Hexagonal Hf5Zr from first principles

This crystal was derived from Ti (P6/mmm) by replacing Ti by Zr, then replacing 83.3% of the Zr by Hf in an ordered pattern.

Method
We optimised the atoms and lattice with plane-wave PBEsol in VASP, keeping the symmetry. For comparison we relaxed it with the machine-learned potential PET-OMAD-S.

Computing times, on virtual CPUs of a shared server
Method | k-points | One run
PBEsol (VASP) | 8×8×6 | 2.6 min on 1 CPU
PET-OMAD-S | n/a | under 1 s on 1 CPU
One run is the wall time to compute the 6-atom cell from scratch, at fixed geometry with those k-points, plus any analysis of its bands, orbitals and charges, which differs between methods.

The density of states is a broadened average over interpolated bands, and can be 20% or more from the value at the Fermi level itself.

Properties
Property | PBEsol | PET-OMAD-S
Formation energy (eV/atom) | 0.015 | 0.010
Volume per atom (Å³) | 21.43 | 21.55
Bulk modulus (GPa) | n/a | 101
Density of states within 0.4 eV of E_F (states/eV per atom) | 0.89 | n/a

It has no band gap in PBEsol, and the states at the Fermi level are mainly Hf d.

Stability
At 0 K, PET-OMAD-S finds no imaginary vibration in a supercell of 48 atoms. Its PBEsol energy of mixing from Zr and Hf in the P6/mmm structure is −11 meV/atom.

Structure
The crystal is hexagonal (P-6m2). Its primitive cell in extended XYZ format, in Å:
6
Lattice="4.919 0 0 -2.4595 4.2599 0 0 0 6.1348" pbc="T T T"
Hf 0 0 6.121
Hf 0 0 3.081
Hf 0 2.84 1.534
Hf 0 2.84 4.601
Hf 2.459 1.42 4.601
Zr 2.459 1.42 1.534